Relaxed structures: LuCrO3

Films of LuCrO3 with (100) faces were cut to different thicknesses. Each has the bulk's composition, and bare surfaces. Indices refer to the conventional cell of the ordered crystal (Pnma). The in-plane lattice was held at the bulk's, and all atoms relaxed.

The (100) surface of LuCrO3 (Pnma), 5.5 Å film, spin-polarized, not the ground state, relaxed in PBEsol:
20
Lattice="5.1227 0 0 0 7.4259 0 0 0 17.8846" pbc="T T F"
O 3.459 0.144 6.65
O 3.459 3.569 6.65
Lu 2.717 5.569 7.239
O 0.536 1.856 7.348
Cr 5.018 0.087 7.681
Cr 5.018 3.625 7.681
Lu 2.657 1.856 7.773
O 4.644 5.569 7.941
O 1.614 4.151 8.558
O 1.614 6.988 8.558
O 4.175 0.438 9.326
O 4.175 3.275 9.326
O 2.083 1.856 9.943
Lu 0.095 5.569 10.112
Cr 2.457 3.8 10.204
Cr 2.457 7.338 10.204
O 3.097 5.569 10.537
Lu 0.156 1.856 10.645
O 0.898 3.857 11.234
O 0.898 7.282 11.234

The (100) surface of LuCrO3 (Pnma), 8.2 Å film, spin-polarized, not the ground state, relaxed in PBEsol:
30
Lattice="5.1227 0 0 0 7.4259 0 0 0 20.6317" pbc="T T F"
O 3.324 0.175 6.691
O 3.324 3.538 6.691
O 0.468 1.856 7.278
Lu 2.602 5.569 7.3
Cr 4.942 0.111 7.608
Cr 4.942 3.602 7.608
O 4.638 5.569 7.733
Lu 2.533 1.856 7.854
O 1.548 4.153 8.66
O 1.548 6.986 8.66
O 4.173 0.414 9.297
O 4.173 3.299 9.297
Lu 0.142 5.569 9.87
O 1.954 1.856 10.068
Cr 2.561 0 10.316
Cr 2.561 3.713 10.316
O 3.169 5.569 10.564
Lu 4.981 1.856 10.761
O 0.95 4.127 11.335
O 0.95 7.012 11.335
O 3.575 0.44 11.971
O 3.575 3.273 11.971
Lu 2.59 5.569 12.778
O 0.485 1.856 12.899
Cr 0.181 3.824 13.024
Cr 0.181 7.315 13.024
Lu 2.52 1.856 13.331
O 4.655 5.569 13.354
O 1.798 3.888 13.941
O 1.798 7.251 13.941

The (100) surface of LuCrO3 (Pnma), 11.0 Å film, spin-polarized, not the ground state, relaxed in PBEsol:
40
Lattice="5.1227 0 0 0 7.4259 0 0 0 23.3789" pbc="T T F"
O 3.363 0.166 6.695
O 3.363 3.547 6.695
O 0.498 1.856 7.268
Lu 2.654 5.569 7.316
Cr 4.981 0.11 7.623
Cr 4.981 3.603 7.623
O 4.691 5.569 7.741
Lu 2.565 1.856 7.82
O 1.58 4.149 8.66
O 1.58 6.989 8.66
O 4.229 0.418 9.322
O 4.229 3.295 9.322
Lu 0.193 5.569 9.897
O 1.983 1.856 10.013
Cr 2.585 0.015 10.288
Cr 2.585 3.698 10.288
O 3.201 5.569 10.483
Lu 5.064 1.856 10.777
O 1.011 4.151 11.398
O 1.011 6.988 11.398
O 3.572 0.438 11.98
O 3.572 3.275 11.98
Lu 2.503 5.569 12.602
O 0.64 1.856 12.896
Cr 0.024 3.728 13.091
Cr 0.024 7.411 13.091
O 4.544 5.569 13.366
Lu 2.755 1.856 13.482
O 1.668 4.131 14.057
O 1.668 7.008 14.057
O 4.142 0.436 14.719
O 4.142 3.276 14.719
O 2.129 1.856 15.638
Lu 0.004 5.569 15.559
Cr 2.419 3.823 15.756
Cr 2.419 7.316 15.756
Lu 0.092 1.856 16.063
O 3.06 5.569 16.11
O 0.802 3.879 16.684
O 0.802 7.26 16.684
